Monoclinic Pd2AgSn8 from first principles

The starting structure is a calculated one from the Alexandria database (agm003535275).

Method
We optimised the atoms and lattice with plane-wave r2SCAN in VASP, keeping the symmetry. For comparison we relaxed it with PBEsol (VASP) and the machine-learned potential PET-OMAD-S.

Computing times, on virtual CPUs of a shared Intel Xeon server
Method | k-points | One run
r2SCAN (VASP) | 5×5×6 | not given
r2SCAN (GPAW) | 5×5×6 | 8.2 min on 8 CPUs
PBEsol (VASP) | 5×5×6 | not given
TM (VASP) | 5×5×6 | not given
PET-OMAD-S | n/a | under 1 s on 1 CPU
One run is the wall time to compute the 11-atom cell from scratch, at fixed geometry with those k-points, plus any analysis of its bands, orbitals and charges, which differs between methods.

The density of states is a broadened average over interpolated bands, and can be 20% or more from the value at the Fermi level itself.

Structure
data_Pd2AgSn8
_symmetry_space_group_name_H-M 'C2/m'
_symmetry_Int_Tables_number 12
_cell_length_a 8.657
_cell_length_b 11.077
_cell_length_c 5.762
_cell_angle_alpha 90
_cell_angle_beta 103.52
_cell_angle_gamma 90
loop_
_atom_site_label
_atom_site_fract_x
_atom_site_fract_y
_atom_site_fract_z
Pd1 0 0.3136 0
Ag1 0 0 0.5
Sn1 0 0.2618 0.5
Sn2 0.6735 0 0.26
Sn3 0.216 0.136 0.1616

Properties
Method | Formation energy (eV/atom) | Volume per atom (Å³) | Density of states within 0.4 eV of E_F (states/eV per atom) | Highest phonon at Γ (cm⁻¹)
r2SCAN | −0.050 | 24.42 | 0.41 | n/a
PBEsol | −0.176 | 23.53 | 0.43 | 167
PET-OMAD-S | −0.171 | 23.33 | n/a | 171

It has no band gap in r2SCAN.

Stability
At 0 K, PBEsol finds a vibration that is very soft or unstable.